Monoclinic Sn4Ga2S from first principles

Sn4Ga2S was derived from Zr4Ga2S (C2/m) by replacing Zr by Sn.

VASP relaxed the cell in r2SCAN, with PBE PAW potentials (S, Ga_d, Sn_d), a 450 eV cutoff, Gaussian smearing of 0.1 eV. A copy was also relaxed with PBEsol (GPAW) and the machine-learned potential PET-OMat-S.

Computing times, on virtual CPUs of a shared Intel Xeon server
Method | k-points | One run
r2SCAN (VASP) | 11×11×6 | not given
PBEsol (GPAW) | 11×11×6 | 8.5 min on 8 CPUs
PET-OMat-S | n/a | under 1 s on 1 CPU
One run is the wall time to compute the 7-atom cell from scratch, at fixed geometry with those k-points, plus any analysis of its bands, orbitals and charges, which differs between methods.

An atom moved by 0.9 Å as the cell relaxed, so its bonds may not be those that it was built with. The cell's proportions changed by 49% as it relaxed. A machine-learned potential finds that this structure, once disturbed, distorts and gains at least 5 meV per atom. The formation energy's elemental references include the S8 molecule. The density of states is a broadened average over interpolated bands, and can be 20% or more from the value at the Fermi level itself.

The crystal is monoclinic (C2/m). Its primitive cell in extended XYZ format, in Å:
7
Lattice="7.3227 -1.8149 -0.5804 7.3227 1.8149 -0.5804 -6.5596 0 6.8179" pbc="T T T"
S 0 0 0
Ga 4.31 0 1.591
Ga 3.776 0 4.066
Sn -0.817 0 2.721
Sn 8.903 0 2.936
Sn -1.416 0 5.773
Sn 9.502 0 -0.116

Formation energy (eV/atom): r2SCAN gives 0.064, PBEsol gives −0.059, PET-OMat-S gives −0.013
Volume per atom (Å³): r2SCAN gives 23.91, PBEsol gives 23.17, PET-OMat-S gives 24.66
Bulk modulus (GPa): PET-OMat-S gives 39
Density of states at E_F (states/eV per atom): r2SCAN gives 0.43, PBEsol gives 0.42

It has no band gap in r2SCAN.

At 0 K, PET-OMat-S finds it unstable, with imaginary vibration in a supercell of 28 atoms (down to 47i cm⁻¹). In r2SCAN it is unstable against its elements.